Relaxed structures: Mn3N

Films of Mn3N with (11-20) faces were cut to different thicknesses. Each has the bulk's composition, and bare surfaces. The in-plane lattice was held at the bulk's, and all atoms relaxed.

Mn3N (P-6m2), relaxed in r2SCAN:
{"group": "P-6m2", "cell": {"a": 2.568, "c": 6.337}, "sites": [["Mn", "1a", 0, 0, 0], ["Mn", "2h", "1/3", "2/3", 0.3034], ["N", "1b", 0, 0, 0.5]]}

The (11-20) surface of Mn3N (P-6m2), 3.8 Å film, spin-polarized, relaxed in r2SCAN (doubtful):
12
Lattice="6.3371 0 0 0 4.4473 0 0 0 15.5542" pbc="T T F"
Mn 1.89 0.53 6.341
Mn 4.447 0.53 6.341
N 3.169 1.925 6.312
Mn 0 2.946 6.304
Mn 0 0.806 7.777
Mn 1.966 2.697 7.777
Mn 4.371 2.697 7.777
N 3.169 4.175 7.777
Mn 1.89 0.53 9.213
Mn 4.447 0.53 9.213
N 3.169 1.925 9.242
Mn 0 2.946 9.25

The (11-20) surface of Mn3N (P-6m2), 3.8 Å film, spin-polarized, relaxed in PBEsol (doubtful):
12
Lattice="6.3299 0 0 0 4.4239 0 0 0 15.5542" pbc="T T F"
N 3.165 1.833 6.416
Mn 0 2.976 6.449
Mn 1.892 0.526 6.516
Mn 4.438 0.526 6.516
Mn 0 0.853 7.777
Mn 1.968 2.699 7.777
Mn 4.362 2.699 7.777
N 3.165 4.145 7.777
Mn 1.892 0.526 9.038
Mn 4.438 0.526 9.038
N 3.165 1.833 9.138
Mn 0 2.976 9.105

The (11-20) surface of Mn3N (P-6m2), 5.1 Å film, spin-polarized, relaxed in r2SCAN (doubtful):
16
Lattice="6.3371 0 0 0 4.4473 0 0 0 16.8314" pbc="T T F"
Mn 1.912 0.584 6.142
Mn 4.425 0.584 6.142
Mn 0 2.738 6.085
N 3.169 2.028 6.19
Mn 1.957 2.787 7.585
Mn 4.38 2.787 7.585
Mn 0 0.553 7.747
N 3.169 4.245 7.703
N 3.169 2.022 9.129
Mn 0 2.777 9.085
Mn 1.957 0.564 9.246
Mn 4.38 0.564 9.246
N 3.169 4.252 10.642
Mn 0 0.514 10.747
Mn 1.912 2.807 10.689
Mn 4.425 2.807 10.689

The (11-20) surface of Mn3N (P-6m2), 5.1 Å film, spin-polarized, relaxed in PBEsol (doubtful):
16
Lattice="6.3299 0 0 0 4.4239 0 0 0 16.8314" pbc="T T F"
N 3.165 2.077 6.467
Mn 0 2.415 6.504
Mn 1.834 0.736 6.578
Mn 4.496 0.736 6.578
Mn 1.981 2.913 7.721
Mn 4.349 2.913 7.721
N 3.165 4.375 7.72
Mn 0 0.054 7.887
Mn 0 2.266 8.944
Mn 1.981 0.702 9.11
Mn 4.349 0.702 9.11
N 3.165 2.163 9.111
Mn 0 0.203 10.327
Mn 1.834 2.948 10.253
Mn 4.496 2.948 10.253
N 3.165 4.289 10.364

The (11-20) surface of Mn3N (P-6m2), 6.4 Å film, spin-polarized, relaxed in r2SCAN (doubtful):
20
Lattice="6.3371 0 0 0 4.4473 0 0 0 18.1085" pbc="T T F"
Mn 1.901 0.602 6.023
Mn 4.436 0.602 6.023
Mn 0 2.746 6.016
N 3.169 2.067 6.122
Mn 0 0.496 7.636
Mn 1.983 2.756 7.602
Mn 4.354 2.756 7.602
N 3.169 4.281 7.564
Mn 1.949 0.568 9.054
Mn 4.388 0.568 9.054
N 3.169 2.069 9.054
Mn 0 2.722 9.054
Mn 0 0.496 10.473
Mn 1.983 2.756 10.506
Mn 4.354 2.756 10.506
N 3.169 4.281 10.544
N 3.169 2.067 11.987
Mn 1.901 0.602 12.085
Mn 4.436 0.602 12.085
Mn 0 2.746 12.093

The (11-20) surface of Mn3N (P-6m2), 6.4 Å film, spin-polarized, relaxed in PBEsol (doubtful):
20
Lattice="6.3299 0 0 0 4.4239 0 0 0 18.1085" pbc="T T F"
N 3.165 2.078 6.422
Mn 1.882 0.741 6.533
Mn 4.448 0.741 6.533
Mn 0 2.429 6.6
N 3.165 4.362 7.717
Mn 0 0.079 7.838
Mn 1.952 2.92 7.757
Mn 4.378 2.92 7.757
Mn 1.943 0.707 9.054
Mn 4.387 0.707 9.054
Mn 0 2.226 9.054
N 3.165 2.162 9.054
Mn 0 0.079 10.271
Mn 1.952 2.92 10.351
Mn 4.378 2.92 10.351
N 3.165 4.362 10.392
Mn 0 2.429 11.508
Mn 1.882 0.741 11.576
Mn 4.448 0.741 11.576
N 3.165 2.078 11.687

The (11-20) surface of Mn3N (P-6m2), 7.7 Å film, spin-polarized, relaxed in r2SCAN (doubtful):
24
Lattice="6.3371 0 0 0 4.4473 0 0 0 19.3856" pbc="T T F"
Mn 0 2.723 6.017
Mn 1.858 0.684 6.245
Mn 4.48 0.684 6.245
N 3.169 2.152 6.165
Mn 2.019 2.897 7.585
Mn 4.318 2.897 7.585
N 3.169 4.393 7.624
Mn 0 0.03 7.777
Mn 1.968 0.674 9.015
Mn 4.369 0.674 9.015
N 3.169 2.165 9.008
Mn 0 2.264 8.962
Mn 0 0.04 10.424
Mn 1.968 2.898 10.371
Mn 4.369 2.898 10.371
N 3.169 4.389 10.377
Mn 0 2.253 11.609
Mn 2.019 0.673 11.8
Mn 4.318 0.673 11.8
N 3.169 2.169 11.762
Mn 1.858 2.908 13.141
Mn 4.48 2.908 13.141
N 3.169 4.375 13.22
Mn 0 0.499 13.369

The (11-20) surface of Mn3N (P-6m2), 7.7 Å film, spin-polarized, relaxed in PBEsol (doubtful):
24
Lattice="6.3299 0 0 0 4.4239 0 0 0 19.3856" pbc="T T F"
N 3.165 2.072 6.422
Mn 1.88 0.736 6.54
Mn 4.45 0.736 6.54
Mn 0 2.444 6.566
Mn 1.95 2.922 7.745
Mn 4.38 2.922 7.745
N 3.165 4.369 7.718
Mn 0 0.077 7.863
Mn 1.931 0.718 9.059
Mn 4.399 0.718 9.059
Mn 0 2.227 9.06
N 3.165 2.177 9.054
Mn 0 0.015 10.326
Mn 1.931 2.93 10.327
Mn 4.399 2.93 10.327
N 3.165 4.389 10.332
Mn 0 2.289 11.522
Mn 1.95 0.71 11.641
Mn 4.38 0.71 11.641
N 3.165 2.157 11.668
Mn 0 0.232 12.82
Mn 1.88 2.948 12.845
Mn 4.45 2.948 12.845
N 3.165 4.284 12.964
